Relaxed structures: YZnGa2

In YZnGa2, one Y atom in 8 was replaced by Ca, La or Lu. All runs used one cell of 32 atoms, in which the atoms and the lattice relaxed.

YZnGa2 (P4/mmm), relaxed in PBEsol:
{"group": "P4/mmm", "cell": {"a": 4.196, "c": 4.148}, "sites": [["Ga", "2e", 0, 0.5, 0.5], ["Y", "1a", 0, 0, 0], ["Zn", "1c", 0.5, 0.5, 0]]}

YZnGa2 (P4/mmm), relaxed in HSE06:
{"group": "P4/mmm", "cell": {"a": 4.255, "c": 4.204}, "sites": [["Ga", "2e", 0, 0.5, 0.5], ["Y", "1a", 0, 0, 0], ["Zn", "1c", 0.5, 0.5, 0]]}

Ca substituting for Y in YZnGa2 (P4/mmm), 1 in 8, relaxed in r2SCAN:
{"group": "I4/mmm", "cell": {"a": 8.466, "c": 16.801}, "sites": [["Ca", "2a", 0, 0, 0], ["Ga", "16n", 0, 0.25, 0.125], ["Ga", "16n", 0, 0.2501, 0.3746], ["Y", "2b", 0, 0, 0.5], ["Y", "4c", 0, 0.5, 0], ["Y", "4d", 0, 0.5, 0.25], ["Y", "4e", 0, 0, 0.2499], ["Zn", "8f", 0.25, 0.25, 0.25], ["Zn", "8h", 0.2488, 0.2488, 0]]}

Ca substituting for Y in YZnGa2 (P4/mmm), 1 in 8, relaxed in PBEsol:
{"group": "I4/mmm", "cell": {"a": 8.394, "c": 16.634}, "sites": [["Ca", "2a", 0, 0, 0], ["Ga", "16n", 0, 0.25, 0.125], ["Ga", "16n", 0, 0.2502, 0.3746], ["Y", "2b", 0, 0, 0.5], ["Y", "4c", 0, 0.5, 0], ["Y", "4d", 0, 0.5, 0.25], ["Y", "4e", 0, 0, 0.25], ["Zn", "8f", 0.25, 0.25, 0.25], ["Zn", "8h", 0.249, 0.249, 0]]}

Ca substituting for Y in YZnGa2 (P4/mmm), 1 in 8, relaxed in HSE06:
{"group": "I4/mmm", "cell": {"a": 8.514, "c": 16.88}, "sites": [["Ca", "2a", 0, 0, 0], ["Ga", "16n", 0, 0.2501, 0.3745], ["Ga", "16n", 0, 0.2506, 0.1252], ["Y", "2b", 0, 0, 0.5], ["Y", "4c", 0, 0.5, 0], ["Y", "4d", 0, 0.5, 0.25], ["Y", "4e", 0, 0, 0.2499], ["Zn", "8f", 0.25, 0.25, 0.25], ["Zn", "8h", 0.249, 0.249, 0]]}

La substituting for Y in YZnGa2 (P4/mmm), 1 in 8, relaxed in PBEsol:
{"group": "I222", "cell": {"a": 8.451, "b": 8.452, "c": 16.715}, "sites": [["Ga", "8k", 0.0223, 0.2498, 0.3746], ["Ga", "8k", 0.0259, 0.2541, 0.8731], ["Ga", "8k", 0.246, 0.4736, 0.6269], ["Ga", "8k", 0.2498, 0.0227, 0.6254], ["La", "2a", 0, 0, 0], ["Y", "2b", 0, 0.5, 0.5], ["Y", "2c", 0, 0, 0.5], ["Y", "2d", 0, 0.5, 0], ["Y", "4i", 0, 0, 0.2495], ["Y", "4j", 0, 0.5, 0.25], ["Zn", "8k", 0.2454, 0.2454, 0.4998], ["Zn", "8k", 0.2497, 0.2503, 0.2502]]}

La substituting for Y in YZnGa2 (P4/mmm), 1 in 8, relaxed in HSE06:
{"group": "I222", "cell": {"a": 8.573, "b": 8.574, "c": 16.939}, "sites": [["Ga", "8k", 0.0212, 0.2497, 0.8745], ["Ga", "8k", 0.0247, 0.2543, 0.3732], ["Ga", "8k", 0.2457, 0.4741, 0.1268], ["Ga", "8k", 0.2497, 0.022, 0.1255], ["La", "2c", 0, 0, 0.5], ["Y", "2a", 0, 0, 0], ["Y", "2b", 0, 0.5, 0.5], ["Y", "2d", 0, 0.5, 0], ["Y", "4i", 0, 0, 0.2507], ["Y", "4j", 0, 0.5, 0.25], ["Zn", "8k", 0.2454, 0.2454, 0.9995], ["Zn", "8k", 0.2498, 0.2502, 0.7504]]}

Lu substituting for Y in YZnGa2 (P4/mmm), 1 in 8, relaxed in r2SCAN:
{"group": "I4/mmm", "cell": {"a": 8.444, "c": 16.711}, "sites": [["Ga", "16n", 0, 0.2478, 0.1239], ["Ga", "16n", 0, 0.2501, 0.3752], ["Lu", "2a", 0, 0, 0], ["Y", "2b", 0, 0, 0.5], ["Y", "4c", 0, 0.5, 0], ["Y", "4d", 0, 0.5, 0.25], ["Y", "4e", 0, 0, 0.2504], ["Zn", "8f", 0.25, 0.25, 0.25], ["Zn", "8h", 0.2475, 0.2475, 0]]}

Lu substituting for Y in YZnGa2 (P4/mmm), 1 in 8, relaxed in PBEsol:
{"group": "I4/mmm", "cell": {"a": 8.372, "c": 16.554}, "sites": [["Ga", "16n", 0, 0.248, 0.124], ["Ga", "16n", 0, 0.2501, 0.3752], ["Lu", "2a", 0, 0, 0], ["Y", "2b", 0, 0, 0.5], ["Y", "4c", 0, 0.5, 0], ["Y", "4d", 0, 0.5, 0.25], ["Y", "4e", 0, 0, 0.2503], ["Zn", "8f", 0.25, 0.25, 0.25], ["Zn", "8h", 0.2478, 0.2478, 0]]}

Lu substituting for Y in YZnGa2 (P4/mmm), 1 in 8, relaxed in HSE06:
{"group": "I4/mmm", "cell": {"a": 8.493, "c": 16.788}, "sites": [["Ga", "16n", 0, 0.2484, 0.1243], ["Ga", "16n", 0, 0.2501, 0.3752], ["Lu", "2a", 0, 0, 0], ["Y", "2b", 0, 0, 0.5], ["Y", "4c", 0, 0.5, 0], ["Y", "4d", 0, 0.5, 0.25], ["Y", "4e", 0, 0, 0.2503], ["Zn", "8f", 0.25, 0.25, 0.25], ["Zn", "8h", 0.2483, 0.2483, 0]]}
